Crystal record: VCrAs2 (P-3m1)

The starting structure is that of CrAs (P6_3/mmc), with 1/2 of the Cr replaced by V in one ordered arrangement.

Structure relaxed by PBE in the program VASP. Also run on that structure: r2SCAN (VASP). Relaxed separately: the machine-learned potential MACE-MPA-0.

Computing times, on virtual CPUs of a shared server
Method | k-points | One run
PBE (VASP) | 11×11×6 | 3.1 min on 2 CPUs
r2SCAN (VASP) | 11×11×6 | 3.6 min on 4 CPUs
MACE-MPA-0 | n/a | under 1 s on 1 CPU
One run is the wall time to compute the 4-atom cell from scratch, at fixed geometry with those k-points, plus any analysis of its bands, orbitals and charges, which differs between methods.

A machine-learned potential finds that this structure, once disturbed, distorts and gains at least 46 meV per atom. The density of states is a broadened average over interpolated bands, and can be 20% or more from the value at the Fermi level itself. The Fermi velocity is from interpolated bands, which at times puts it 10 to 20% too low. Bulk VCrAs2 was computed with parallel spins. At its relaxed geometry under PBE, the lower of two antiparallel starts ends within 15 meV per magnetic atom, so the true order is left open.

The crystal is trigonal, P-3m1 (No. 164), with a = 3.562 Å, c = 5.881 Å. Its sites are V 1a (0, 0, 0); Cr 1b (0, 0, 1/2); As 2d (1/3, 2/3, 0.255).

Property | PBE | MACE-MPA-0 | r2SCAN
Formation energy (eV/atom) | −0.302 | −0.288 | n/a
Spin moment per atom (μB) | 0.86 | n/a | 1.12
Volume per atom (Å³) | 16.16 | 15.85 | n/a
Bulk modulus (GPa) | n/a | 78 | n/a
Density of states at E_F (states/eV per atom) | 0.66 | n/a | 0.49
Mean Fermi velocity (10⁵ m/s) | 2.7 | n/a | 3.7

It has no band gap in PBE, and the states at the Fermi level are mainly V d and Cr d.

At 0 K, MACE-MPA-0 finds it unstable, with imaginary vibration in a supercell of 16 atoms (down to 75i cm⁻¹).